Computed properties of VW4C5 (P-6m2)

VW4C5 was modelled from NbW4N5 (P-6m2; itself made from WN by substitution) by replacing N by C, then replacing Nb by V.

Method
The geometry is from PBEsol (VASP, 520 eV cutoff) under symmetry constraints. Values from the machine-learned potential MACE-MPA-0 follow a separate relaxation.

Computing times, on virtual CPUs of a shared server
Method | k-points | One run
PBEsol (VASP) | 13×13×2 | 5.3 min on 1 CPU
r2SCAN (VASP) | 13×13×2 | 6.3 min on 4 CPUs
MACE-MPA-0 | n/a | under 1 s on 1 CPU
One run is the wall time to compute the 10-atom cell from scratch, at fixed geometry with those k-points, plus any analysis of its bands, orbitals and charges, which differs between methods.

The density of states is a broadened average over interpolated bands, and can be 20% or more from the value at the Fermi level itself. The formation energy's elemental references include diamond-cubic C.

Structure
{"space_group": "P-6m2 (No. 187)", "abc_angstrom": [2.889, 2.889, 13.961], "angles": [90, 90, 120], "sites": [["C", "2i", 0.6667, 0.3333, 0.2975], ["C", "2i", 0.6667, 0.3333, 0.0958], ["C", "1f", 0.6667, 0.3333, 0.5], ["V", "1a", 0, 0, 0], ["W", "2g", 0, 0, 0.1948], ["W", "2g", 0, 0, 0.3984]]}

Properties
Method | Formation energy (eV/atom) | Volume per atom (Å³) | Bulk modulus (GPa) | Density of states at E_F (states/eV per atom)
PBEsol | −0.219 | 10.09 | n/a | 0.32
MACE-MPA-0 | −0.152 | 10.08 | 460 | n/a

It has no band gap in PBEsol, and the states at the Fermi level are mainly V d and W d.

Stability
At 0 K, MACE-MPA-0 finds no imaginary vibration in a supercell of 40 atoms.